Relaxed structures: MoIrAl

In MoIrAl, every Al atom was replaced by Si or Ge. Each began in the structure of MoIrAl, and the atoms and the lattice relaxed within its symmetry.

MoIrAl (Imma), relaxed in BEEF-vdW (VASP):
{"group": "Imma", "cell": {"a": 4.633, "b": 5.152, "c": 7.538}, "sites": [["Al", "4e", 0, 0.25, 0.6638], ["Ir", "4e", 0, 0.25, 0.3339], ["Mo", "4a", 0, 0, 0]]}

MoIrAl (Imma), relaxed in HSE06 (our DFT code):
{"group": "Imma", "cell": {"a": 4.597, "b": 5.071, "c": 7.446}, "sites": [["Al", "4e", 0, 0.25, 0.663], ["Ir", "4e", 0, 0.25, 0.3337], ["Mo", "4a", 0, 0, 0]]}

MoIrAl (Imma), relaxed in HISS (our DFT code):
{"group": "Imma", "cell": {"a": 4.584, "b": 5.057, "c": 7.411}, "sites": [["Al", "4e", 0, 0.25, 0.6638], ["Ir", "4e", 0, 0.25, 0.3346], ["Mo", "4a", 0, 0, 0]]}

MoIrSi (Imma), unstable to distortion according to a learned potential, relaxed in PBEsol (our DFT code):
{"group": "Imma", "cell": {"a": 4.555, "b": 5.111, "c": 7.182}, "sites": [["Ir", "4e", 0, 0.25, 0.3407], ["Mo", "4a", 0, 0, 0], ["Si", "4e", 0, 0.25, 0.6705]]}

MoIrSi (Imma), unstable to distortion according to a learned potential, relaxed in BEEF-vdW (VASP):
{"group": "Imma", "cell": {"a": 4.616, "b": 5.164, "c": 7.24}, "sites": [["Ir", "4e", 0, 0.25, 0.3425], ["Mo", "4a", 0, 0, 0], ["Si", "4e", 0, 0.25, 0.6726]]}

MoIrSi (Imma), unstable to distortion according to a learned potential, relaxed in r2SCAN+SOC (our DFT code):
{"group": "Imma", "cell": {"a": 4.575, "b": 5.129, "c": 7.2}, "sites": [["Ir", "4e", 0, 0.25, 0.3412], ["Mo", "4a", 0, 0, 0], ["Si", "4e", 0, 0.25, 0.6704]]}

MoIrSi (Imma), unstable to distortion according to a learned potential, relaxed in HSE06 (our DFT code):
{"group": "Imma", "cell": {"a": 4.582, "b": 5.092, "c": 7.159}, "sites": [["Ir", "4e", 0, 0.25, 0.3419], ["Mo", "4a", 0, 0, 0], ["Si", "4e", 0, 0.25, 0.6709]]}

MoIrSi (Imma), unstable to distortion according to a learned potential, relaxed in HISS (our DFT code):
{"group": "Imma", "cell": {"a": 4.577, "b": 5.068, "c": 7.123}, "sites": [["Ir", "4e", 0, 0.25, 0.3429], ["Mo", "4a", 0, 0, 0], ["Si", "4e", 0, 0.25, 0.6714]]}

MoIrGe (Imma), relaxed in PBEsol (our DFT code):
{"group": "Imma", "cell": {"a": 4.624, "b": 5.17, "c": 7.359}, "sites": [["Ge", "4e", 0, 0.25, 0.6651], ["Ir", "4e", 0, 0.25, 0.3328], ["Mo", "4a", 0, 0, 0]]}

MoIrGe (Imma), relaxed in BEEF-vdW (VASP):
{"group": "Imma", "cell": {"a": 4.697, "b": 5.235, "c": 7.44}, "sites": [["Ge", "4e", 0, 0.25, 0.6665], ["Ir", "4e", 0, 0.25, 0.3337], ["Mo", "4a", 0, 0, 0]]}

MoIrGe (Imma), relaxed in r2SCAN+SOC (our DFT code):
{"group": "Imma", "cell": {"a": 4.656, "b": 5.193, "c": 7.377}, "sites": [["Ge", "4e", 0, 0.25, 0.6648], ["Ir", "4e", 0, 0.25, 0.333], ["Mo", "4a", 0, 0, 0]]}

MoIrGe (Imma), relaxed in HSE06 (our DFT code):
{"group": "Imma", "cell": {"a": 4.658, "b": 5.161, "c": 7.319}, "sites": [["Ge", "4e", 0, 0.25, 0.666], ["Ir", "4e", 0, 0.25, 0.3339], ["Mo", "4a", 0, 0, 0]]}

MoIrGe (Imma), relaxed in HISS (our DFT code):
{"group": "Imma", "cell": {"a": 4.658, "b": 5.137, "c": 7.265}, "sites": [["Ge", "4e", 0, 0.25, 0.6671], ["Ir", "4e", 0, 0.25, 0.3352], ["Mo", "4a", 0, 0, 0]]}

MoIrSi (Imma), held on the lattice of MoIrAl, relaxed in r2SCAN (our DFT code):
{"group": "Imma", "cell": {"a": 4.599, "b": 5.107, "c": 7.487}, "sites": [["Ir", "4e", 0, 0.25, 0.3392], ["Mo", "4a", 0, 0, 0], ["Si", "4e", 0, 0.25, 0.6654]]}

MoIrSi (Imma), held on the lattice of MoIrAl, relaxed in PBEsol (our DFT code):
{"group": "Imma", "cell": {"a": 4.575, "b": 5.094, "c": 7.466}, "sites": [["Ir", "4e", 0, 0.25, 0.338], ["Mo", "4a", 0, 0, 0], ["Si", "4e", 0, 0.25, 0.6649]]}

MoIrSi (Imma), held on the lattice of MoIrAl, relaxed in BEEF-vdW (VASP):
{"group": "Imma", "cell": {"a": 4.632, "b": 5.152, "c": 7.538}, "sites": [["Ir", "4e", 0, 0.25, 0.3402], ["Mo", "4a", 0, 0, 0], ["Si", "4e", 0, 0.25, 0.6675]]}

MoIrSi (Imma), held on the lattice of MoIrAl, relaxed in r2SCAN+SOC (our DFT code):
{"group": "Imma", "cell": {"a": 4.587, "b": 5.12, "c": 7.489}, "sites": [["Ir", "4e", 0, 0.25, 0.3387], ["Mo", "4a", 0, 0, 0], ["Si", "4e", 0, 0.25, 0.6647]]}

MoIrSi (Imma), held on the lattice of MoIrAl, relaxed in HSE06 (our DFT code):
{"group": "Imma", "cell": {"a": 4.597, "b": 5.071, "c": 7.447}, "sites": [["Ir", "4e", 0, 0.25, 0.3392], ["Mo", "4a", 0, 0, 0], ["Si", "4e", 0, 0.25, 0.6654]]}

MoIrSi (Imma), held on the lattice of MoIrAl, relaxed in HISS (our DFT code):
{"group": "Imma", "cell": {"a": 4.583, "b": 5.057, "c": 7.412}, "sites": [["Ir", "4e", 0, 0.25, 0.3404], ["Mo", "4a", 0, 0, 0], ["Si", "4e", 0, 0.25, 0.666]]}
